Relaxed structures: Hf4InTe8

One point defect at a time was put into Hf4InTe8: Hf vacancy (site 1 of 2); Hf vacancy (site 2 of 2); In interstitial. The perfect cell has 26 atoms. Its lattice was held, and the atoms relaxed.

Hf4InTe8 (R-3m), relaxed in r2SCAN (our DFT code):
{"group": "R-3m", "cell": {"a": 8.019, "c": 24.337}, "sites": [["Hf", "3b", 0, 0, 0.5], ["Hf", "9d", 0, 0.5, 0.5], ["In", "3a", 0, 0, 0], ["Te", "6c", 0, 0, 0.2381], ["Te", "18h", 0.0022, 0.5011, 0.2384]]}

Hf4InTe8 (R-3m), relaxed in PBEsol (our DFT code):
{"group": "R-3m", "cell": {"a": 7.797, "c": 24.037}, "sites": [["Hf", "3b", 0, 0, 0.5], ["Hf", "9d", 0, 0.5, 0.5], ["In", "3a", 0, 0, 0], ["Te", "6c", 0, 0, 0.2405], ["Te", "18h", 0.0025, 0.5012, 0.2407]]}

Hf4InTe8 (R-3m), relaxed in optB88-vdW (CP2K):
{"group": "R-3m", "cell": {"a": 8.045, "c": 24.089}, "sites": [["Hf", "3b", 0, 0, 0.5], ["Hf", "9d", 0, 0.5, 0.5], ["In", "3a", 0, 0, 0], ["Te", "6c", 0, 0, 0.2399], ["Te", "18h", 0.0037, 0.5018, 0.2397]]}

A neutral Hf vacancy (site 1 of 2) in Hf4InTe8 (R-3m), 26-atom cell, relaxed in r2SCAN (our DFT code):
{"group": "R-3m", "cell": {"a": 8.019, "c": 48.674}, "sites": [["Hf", "3b", 0, 0, 0.5], ["Hf", "9d", 0, 0.5, 0.5], ["Hf", "9e", 0, 0.5, 0], ["In", "6c", 0, 0, 0.267], ["Te", "6c", 0, 0, 0.131], ["Te", "6c", 0, 0, 0.3691], ["Te", "18h", 0.0006, 0.5003, 0.8692], ["Te", "18h", 0.0158, 0.5079, 0.6326]]}

A neutral Hf vacancy (site 1 of 2) in Hf4InTe8 (R-3m), 26-atom cell, relaxed in PBEsol (our DFT code):
{"group": "R-3m", "cell": {"a": 7.797, "c": 48.074}, "sites": [["Hf", "3b", 0, 0, 0.5], ["Hf", "9d", 0, 0.5, 0.5], ["Hf", "9e", 0, 0.5, 0], ["In", "6c", 0, 0, 0.2618], ["Te", "6c", 0, 0, 0.1298], ["Te", "6c", 0, 0, 0.3704], ["Te", "18h", 0.0018, 0.5009, 0.8705], ["Te", "18h", 0.0181, 0.509, 0.6317]]}

A neutral Hf vacancy (site 1 of 2) in Hf4InTe8 (R-3m), 26-atom cell, relaxed in optB88-vdW (CP2K):
{"group": "R-3m", "cell": {"a": 8.045, "c": 48.178}, "sites": [["Hf", "3b", 0, 0, 0.5], ["Hf", "9d", 0, 0.5, 0.5], ["Hf", "9e", 0, 0.5, 0], ["In", "6c", 0, 0, 0.2626], ["Te", "6c", 0, 0, 0.1299], ["Te", "6c", 0, 0, 0.3702], ["Te", "18h", 0.0005, 0.5002, 0.87], ["Te", "18h", 0.015, 0.5075, 0.6319]]}

A neutral Hf vacancy (site 2 of 2) in Hf4InTe8 (R-3m), 26-atom cell, relaxed in r2SCAN (our DFT code):
{"group": "C2/m", "cell": {"a": 13.889, "b": 8.019, "c": 16.872, "beta": 105.93}, "sites": [["Hf", "2b", 0, 0.5, 0], ["Hf", "2c", 0, 0, 0.5], ["Hf", "2d", 0, 0.5, 0.5], ["Hf", "4e", 0.25, 0.25, 0], ["Hf", "4f", 0.25, 0.25, 0.5], ["In", "4i", 0.2353, 0, 0.2337], ["Te", "4i", 0.129, 0.5, 0.8912], ["Te", "4i", 0.1305, 0, 0.3927], ["Te", "4i", 0.1311, 0.5, 0.393], ["Te", "4i", 0.1445, 0, 0.8899], ["Te", "8j", 0.1152, 0.2479, 0.1005], ["Te", "8j", 0.1192, 0.2498, 0.6074]]}

A neutral Hf vacancy (site 2 of 2) in Hf4InTe8 (R-3m), 26-atom cell, relaxed in PBEsol (our DFT code):
{"group": "C2/m", "cell": {"a": 13.504, "b": 7.797, "c": 16.645, "beta": 105.69}, "sites": [["Hf", "2b", 0, 0.5, 0], ["Hf", "2c", 0, 0, 0.5], ["Hf", "2d", 0, 0.5, 0.5], ["Hf", "4e", 0.25, 0.25, 0], ["Hf", "4f", 0.25, 0.25, 0.5], ["In", "4i", 0.2407, 0, 0.2408], ["Te", "4i", 0.1277, 0.5, 0.8884], ["Te", "4i", 0.1291, 0, 0.3891], ["Te", "4i", 0.1299, 0.5, 0.3894], ["Te", "4i", 0.1489, 0, 0.8835], ["Te", "8j", 0.1091, 0.2298, 0.0981], ["Te", "8j", 0.1204, 0.2499, 0.6112]]}

A neutral Hf vacancy (site 2 of 2) in Hf4InTe8 (R-3m), 26-atom cell, relaxed in optB88-vdW (CP2K):
{"group": "C2/m", "cell": {"a": 13.935, "b": 8.045, "c": 16.717, "beta": 106.13}, "sites": [["Hf", "2b", 0, 0.5, 0], ["Hf", "2c", 0, 0, 0.5], ["Hf", "2d", 0, 0.5, 0.5], ["Hf", "4e", 0.25, 0.25, 0], ["Hf", "4f", 0.25, 0.25, 0.5], ["In", "4i", 0.2379, 0, 0.2388], ["Te", "4i", 0.1277, 0.5, 0.8892], ["Te", "4i", 0.1288, 0, 0.3908], ["Te", "4i", 0.1301, 0.5, 0.39], ["Te", "4i", 0.1393, 0, 0.8897], ["Te", "8j", 0.1163, 0.2505, 0.1033], ["Te", "8j", 0.1195, 0.2488, 0.6097]]}

A neutral In interstitial in Hf4InTe8 (R-3m), 26-atom cell, relaxed in r2SCAN (our DFT code):
{"group": "C2/m", "cell": {"a": 13.889, "b": 8.019, "c": 16.872, "beta": 105.93}, "sites": [["Hf", "4i", 0.2477, 0.5, 0.7442], ["Hf", "4i", 0.2484, 0, 0.7476], ["Hf", "8j", 0.0014, 0.2492, 0.2524], ["In", "2a", 0, 0, 0], ["In", "2b", 0, 0.5, 0], ["In", "2d", 0, 0.5, 0.5], ["Te", "4i", 0.119, 0.5, 0.8545], ["Te", "4i", 0.1191, 0, 0.8558], ["Te", "4i", 0.1201, 0, 0.3603], ["Te", "4i", 0.1212, 0.5, 0.3591], ["Te", "8j", 0.1295, 0.2473, 0.6397], ["Te", "8j", 0.1337, 0.2492, 0.1451]]}

A neutral In interstitial in Hf4InTe8 (R-3m), 26-atom cell, relaxed in PBEsol (our DFT code):
{"group": "C2/m", "cell": {"a": 13.504, "b": 7.797, "c": 16.645, "beta": 105.69}, "sites": [["Hf", "4i", 0.2472, 0.5, 0.7437], ["Hf", "4i", 0.2483, 0, 0.7477], ["Hf", "8j", 0.0021, 0.2493, 0.2525], ["In", "2a", 0, 0, 0], ["In", "2b", 0, 0.5, 0], ["In", "2d", 0, 0.5, 0.5], ["Te", "4i", 0.1198, 0, 0.8588], ["Te", "4i", 0.1199, 0.5, 0.8574], ["Te", "4i", 0.1217, 0, 0.364], ["Te", "4i", 0.1231, 0.5, 0.3629], ["Te", "8j", 0.1279, 0.2465, 0.6361], ["Te", "8j", 0.1335, 0.2487, 0.1419]]}

A neutral In interstitial in Hf4InTe8 (R-3m), 26-atom cell, relaxed in optB88-vdW (CP2K):
{"group": "C2/m", "cell": {"a": 13.935, "b": 8.045, "c": 16.717, "beta": 106.13}, "sites": [["Hf", "4i", 0.247, 0.5, 0.7395], ["Hf", "4i", 0.2491, 0, 0.7461], ["Hf", "8j", 0.0016, 0.2486, 0.2555], ["In", "2a", 0, 0, 0], ["In", "2b", 0, 0.5, 0], ["In", "2d", 0, 0.5, 0.5], ["Te", "4i", 0.1202, 0.5, 0.853], ["Te", "4i", 0.1202, 0, 0.8555], ["Te", "4i", 0.1211, 0, 0.3668], ["Te", "4i", 0.123, 0.5, 0.3634], ["Te", "8j", 0.1293, 0.2445, 0.6347], ["Te", "8j", 0.1338, 0.2478, 0.1466]]}
